Tetragonal LuYSc2O6 from first principles

LuYSc2O6 was derived from LaYAl2O6 (P4/mmm; itself made from LaAlO3 by substitution) by replacing La by Lu, then replacing Al by Sc.

Method
Structure relaxed by PBE in a DFT program. Also run on that structure: the hybrid HSE06. Relaxed separately: the machine-learned potential MACE-MPA-0 and r2SCAN.

Computing times, on virtual CPUs of a shared Intel Xeon (Granite Rapids) server
Method | k-points | One run
PBE | 8×8×4 | 43 s on 1 CPU
r2SCAN | 8×8×4 | 51 s on 1 CPU
HSE06 | 5×5×2 | 1.9 min on 2 CPUs
MACE-MPA-0 | n/a | under 1 s on 1 CPU
One run is the wall time to compute the 10-atom cell from scratch, at fixed geometry with those k-points, plus any analysis of its bands, orbitals and charges, which differs between methods.

A machine-learned potential finds that this structure, once disturbed, distorts and gains at least 514 meV per atom.

Properties
Band gap (eV): PBE gives 2.52, HSE06 gives 3.86, r2SCAN gives 2.99
Formation energy (eV/atom): PBE gives −2.975, MACE-MPA-0 gives −3.136, r2SCAN gives −3.285
Volume per atom (Å³): PBE gives 12.84, MACE-MPA-0 gives 12.82, r2SCAN gives 12.56
Harmonic-mean electron mass (m_e): PBE gives 0.549, r2SCAN gives 0.555
Highest TO phonon at Γ (cm⁻¹): PBE gives 788, MACE-MPA-0 gives 827

In PBE the valence edge is mainly O p; the conduction edge is mainly Y d and Lu d.

Stability
At 0 K, PBE finds it unstable, with imaginary vibration at the zone centre (down to 223i cm⁻¹).

Structure
The crystal is tetragonal (P4/mmm). Its primitive cell in POSCAR format:
LuYSc2O6
1.0
4.0037 0 0
0 4.0037 0
0 0 8.0071
O Sc Y Lu
6 2 1 1
Direct
0.5 0 0.7486
0 0.5 0.7486
0 0 0
0.5 0 0.2514
0 0.5 0.2514
0 0 0.5
0 0 0.7492
0 0 0.2508
0.5 0.5 0
0.5 0.5 0.5

Sc has 6 O at 2.00 to 2.01 Å.